Relaxed structures: ZnGa2Se4

In ZnGa2Se4, one Ga atom in 10 was replaced by Si or Ge. All runs used one cell of 35 atoms, in which the atoms and the lattice relaxed.

ZnGa2Se4 (I-42m), relaxed in r2SCAN+D3(BJ)-ATM:
{"group": "I-42m", "cell": {"a": 5.438, "c": 11.201}, "sites": [["Ga", "4d", 0, 0.5, 0.25], ["Se", "8i", 0.2331, 0.2331, 0.381], ["Zn", "2a", 0, 0, 0]]}

Si substituting for Ga in ZnGa2Se4 (I-42m), 1 in 10, relaxed in r2SCAN:
{"group": "I-4", "cell": {"a": 12.296, "c": 11.206}, "sites": [["Ga", "2b", 0, 0, 0.5], ["Ga", "8g", 0.1001, 0.7011, 0.4986], ["Ga", "8g", 0.1004, 0.6975, 0.9973], ["Se", "8g", 0.0414, 0.8531, 0.1245], ["Se", "8g", 0.0488, 0.3597, 0.8694], ["Se", "8g", 0.0528, 0.3407, 0.3684], ["Se", "8g", 0.0602, 0.8538, 0.6302], ["Se", "8g", 0.2418, 0.2478, 0.1328], ["Si", "2a", 0, 0, 0], ["Zn", "2c", 0, 0.5, 0.25], ["Zn", "8g", 0.0972, 0.201, 0.7489]]}

Si substituting for Ga in ZnGa2Se4 (I-42m), 1 in 10, relaxed in PBEsol:
{"group": "I-4", "cell": {"a": 12.209, "c": 11.036}, "sites": [["Ga", "2b", 0, 0, 0.5], ["Ga", "8g", 0.0998, 0.7009, 0.4987], ["Ga", "8g", 0.1008, 0.6979, 0.997], ["Se", "8g", 0.0386, 0.852, 0.1277], ["Se", "8g", 0.0477, 0.3626, 0.8662], ["Se", "8g", 0.0542, 0.3379, 0.3651], ["Se", "8g", 0.0631, 0.8547, 0.6334], ["Se", "8g", 0.2388, 0.2472, 0.1363], ["Si", "2a", 0, 0, 0], ["Zn", "2c", 0, 0.5, 0.25], ["Zn", "8g", 0.0971, 0.2009, 0.749]]}

Ge substituting for Ga in ZnGa2Se4 (I-42m), 1 in 10, spin-polarized, relaxed in r2SCAN:
{"group": "I-4", "cell": {"a": 12.271, "c": 11.281}, "sites": [["Ga", "2b", 0, 0, 0.5], ["Ga", "8g", 0.0997, 0.697, 0.002], ["Ga", "8g", 0.1018, 0.7009, 0.5004], ["Ge", "2a", 0, 0, 0], ["Se", "8g", 0.0422, 0.8401, 0.1366], ["Se", "8g", 0.0475, 0.3588, 0.8705], ["Se", "8g", 0.05, 0.3403, 0.3696], ["Se", "8g", 0.0584, 0.8532, 0.6303], ["Se", "8g", 0.2414, 0.2445, 0.1282], ["Zn", "2c", 0, 0.5, 0.25], ["Zn", "8g", 0.1009, 0.2016, 0.7486]]}

Ge substituting for Ga in ZnGa2Se4 (I-42m), 1 in 10, spin-polarized, relaxed in PBEsol:
{"group": "I-4", "cell": {"a": 12.19, "c": 11.097}, "sites": [["Ga", "2b", 0, 0, 0.5], ["Ga", "8g", 0.0997, 0.6969, 0.0019], ["Ga", "8g", 0.1015, 0.7011, 0.5001], ["Ge", "2a", 0, 0, 0], ["Se", "8g", 0.039, 0.8403, 0.139], ["Se", "8g", 0.0467, 0.3619, 0.8673], ["Se", "8g", 0.0512, 0.3372, 0.3657], ["Se", "8g", 0.0614, 0.8542, 0.6335], ["Se", "8g", 0.2389, 0.2438, 0.1316], ["Zn", "2c", 0, 0.5, 0.25], ["Zn", "8g", 0.1004, 0.2015, 0.7489]]}

Ge substituting for Ga in ZnGa2Se4 (I-42m), 1 in 10, spin-polarized, relaxed in r2SCAN+D3(BJ)-ATM:
{"group": "I-4", "cell": {"a": 12.214, "c": 11.203}, "sites": [["Ga", "2b", 0, 0, 0.5], ["Ga", "8g", 0.0997, 0.6971, 0.0021], ["Ga", "8g", 0.1018, 0.7009, 0.5003], ["Ge", "2a", 0, 0, 0], ["Se", "8g", 0.0413, 0.8399, 0.1376], ["Se", "8g", 0.0472, 0.3597, 0.8697], ["Se", "8g", 0.0503, 0.3394, 0.3688], ["Se", "8g", 0.0593, 0.8535, 0.6311], ["Se", "8g", 0.2405, 0.2441, 0.129], ["Zn", "2c", 0, 0.5, 0.25], ["Zn", "8g", 0.1009, 0.2016, 0.7487]]}
